Au2InGaS4 (I-4)

Au2InGaS4 was derived from Ag2InGaS4 (I-4) by replacing Ag by Au.

Structure relaxed by r2SCAN in our DFT code. Relaxed separately: the hybrid HSE06 (our DFT code) and PBEsol (our DFT code).

Computing times, on virtual CPUs of a shared AMD EPYC server
Method | k-points | One run
r2SCAN (our DFT code) | 6×6×6 | 83 s on 1 CPU
r2SCAN (VASP) | 6×6×6 | not given
PBEsol (our DFT code) | 6×6×6 | 64 s on 1 CPU
SCAN (GPAW) | 6×6×6 | not given
HLE17 (VASP) | 6×6×6 | not given
SCAN0 (VASP) | 3×3×3 | not given
HSE06 (our DFT code) | 3×3×3 | 61 s on 1 CPU
One run is the wall time to compute the 8-atom cell from scratch, at fixed geometry with those k-points, plus any analysis of its bands, orbitals and charges, which differs between methods. Semilocal runs correct the energies, forces and stresses of HSE06 (our DFT code) for a coarse k-mesh, and a single run's time leaves them out.

A machine-learned potential finds that this structure, once disturbed, distorts and gains at least 39 meV per atom. The formation energy's elemental references include the S8 molecule. The HSE06 k-mesh is coarse, which can put its gap about 0.1 eV off.

The crystal is tetragonal (I-4). Its primitive cell in extended XYZ format, in Å:
8
Lattice="-2.8605 2.8605 5.5298 2.8605 -2.8605 5.5298 2.8605 2.8605 -5.5298" pbc="T T T"
S 1.518 -1.329 6.988
S 1.532 1.342 -1.458
S 1.342 4.189 1.458
S 1.329 1.518 4.072
Ga 0 2.86 2.765
Au 0 0 0
Au 2.86 0 2.765
In 0 0 5.53

Property | Method and value
Band gap (eV) | r2SCAN gives 0.02, HSE06 gives 0.68, PBEsol gives 0.00
Formation energy (eV/atom) | r2SCAN gives −0.436, HSE06 gives −0.416, PBEsol gives −0.339
Volume per atom (Å³) | r2SCAN gives 22.62, HSE06 gives 22.72, PBEsol gives 22.14
Harmonic-mean electron mass (m_e) | HSE06 gives 0.096
Harmonic-mean hole mass (m_e) | HSE06 gives 0.28
Highest TO phonon at Γ (cm⁻¹) | r2SCAN gives 336, PBEsol gives 328

The r2SCAN gap is so narrow that the bands may be crossed or inverted. SCAN0 typically makes a semiconductor's gap 0.7 eV too wide. The hybrid SCAN0 in the program VASP disagrees on the band gap, giving 1.41 eV.

At 0 K, r2SCAN finds it unstable, with imaginary vibration at the zone centre (down to 44i cm⁻¹).